Relaxed structures: GaS

One point defect at a time was put into GaS: Ga vacancy; Li interstitial. The perfect cell has 32 atoms. Its lattice was held, and the atoms relaxed.

A neutral Ga vacancy in GaS (P63/mmc), 32-atom cell, spin-polarized, relaxed in PBE+D3(BJ) (GPAW):
{"group": "P3m1", "cell": {"a": 7.212, "c": 15.456}, "sites": [["Ga", "1a", 0, 0, 0.1116], ["Ga", "1c", "2/3", "1/3", 0.6683], ["Ga", "1c", "2/3", "1/3", 0.8275], ["Ga", "3d", 0.0114, 0.5057, 0.3462], ["Ga", "3d", 0.1659, 0.3317, 0.6691], ["Ga", "3d", 0.1673, 0.3346, 0.8289], ["Ga", "3d", 0.5079, 0.0157, 0.1846], ["S", "1a", 0, 0, 0.5975], ["S", "1a", 0, 0, 0.9018], ["S", "1c", "2/3", "1/3", 0.101], ["S", "1c", "2/3", "1/3", 0.4064], ["S", "3d", 0.0013, 0.5006, 0.5985], ["S", "3d", 0.1505, 0.3011, 0.3888], ["S", "3d", 0.1784, 0.3568, 0.1024], ["S", "3d", 0.5005, 0.001, 0.9003]]}

A neutral Li interstitial in GaS (P63/mmc), 32-atom cell, relaxed in PBE+D3(BJ) (GPAW):
{"group": "P-3m1", "cell": {"a": 7.212, "c": 15.456}, "sites": [["Ga", "2d", "1/3", "2/3", 0.6688], ["Ga", "2d", "1/3", "2/3", 0.8285], ["Ga", "6i", 0.1676, 0.3352, 0.3335], ["Ga", "6i", 0.1698, 0.3396, 0.1754], ["Li", "1a", 0, 0, 0], ["S", "2d", "1/3", "2/3", 0.0993], ["S", "2d", "1/3", "2/3", 0.4052], ["S", "6i", 0.1638, 0.3275, 0.8981], ["S", "6i", 0.1671, 0.3343, 0.5971]]}
